Relaxed structures: CrMn3O8

A uniaxial stress strained CrMn3O8 along [001]. Positive strain is tensile. Indices refer to the conventional cell of the ordered crystal (C2/m). On the tetragonal axes of the simpler crystal in which Cr and Mn aren't told apart, [001] is of the type <100>. The atoms and the rest of the lattice relaxed, so that the only stress is the imposed one.

CrMn3O8 (C2/m), -1.6% uniaxial strain along [001], spin-polarized, relaxed in PBE (VASP):
{"group": "C2/m", "cell": {"a": 8.975, "b": 5.775, "c": 4.361, "beta": 90.02}, "sites": [["Cr", "2c", 0, 0, 0.5], ["Mn", "2d", 0, 0.5, 0.5], ["Mn", "4e", 0.25, 0.25, 0], ["O", "4i", 0.155, 0, 0.797], ["O", "4i", 0.1569, 0.5, 0.7951], ["O", "8j", 0.0941, 0.2514, 0.2958]]}

CrMn3O8 (C2/m), -0.8% uniaxial strain along [001], spin-polarized, relaxed in PBE (VASP):
{"group": "C2/m", "cell": {"a": 8.936, "b": 5.768, "c": 4.396, "beta": 90.02}, "sites": [["Cr", "2c", 0, 0, 0.5], ["Mn", "2d", 0, 0.5, 0.5], ["Mn", "4e", 0.25, 0.25, 0], ["O", "4i", 0.154, 0, 0.7991], ["O", "4i", 0.1559, 0.5, 0.7972], ["O", "8j", 0.0951, 0.2514, 0.298]]}

CrMn3O8 (C2/m), +0.8% uniaxial strain along [001], spin-polarized, relaxed in PBE (VASP):
{"group": "C2/m", "cell": {"a": 8.818, "b": 5.763, "c": 4.467, "beta": 90.02}, "sites": [["Cr", "2c", 0, 0, 0.5], ["Mn", "2d", 0, 0.5, 0.5], ["Mn", "4e", 0.25, 0.25, 0], ["O", "4i", 0.1493, 0, 0.8082], ["O", "4i", 0.1509, 0.5, 0.8073], ["O", "8j", 0.0999, 0.2514, 0.3076]]}

CrMn3O8 (C2/m), +1.6% uniaxial strain along [001], spin-polarized, relaxed in PBE (VASP):
{"group": "C2/m", "cell": {"a": 8.765, "b": 5.759, "c": 4.502, "beta": 90.02}, "sites": [["Cr", "2c", 0, 0, 0.5], ["Mn", "2d", 0, 0.5, 0.5], ["Mn", "4e", 0.25, 0.25, 0], ["O", "4i", 0.1476, 0, 0.8113], ["O", "4i", 0.1489, 0.5, 0.811], ["O", "8j", 0.1018, 0.2513, 0.311]]}

CrMn3O8 (C2/m), +1.6% uniaxial strain along [001], other dimensions held, spin-polarized, relaxed in PBE (VASP):
{"group": "C2/m", "cell": {"a": 8.872, "b": 5.768, "c": 4.502, "beta": 90.02}, "sites": [["Cr", "2c", 0, 0, 0.5], ["Mn", "2d", 0, 0.5, 0.5], ["Mn", "4e", 0.25, 0.25, 0], ["O", "4i", 0.1495, 0, 0.8082], ["O", "4i", 0.151, 0.5, 0.8075], ["O", "8j", 0.0997, 0.2512, 0.3078]]}
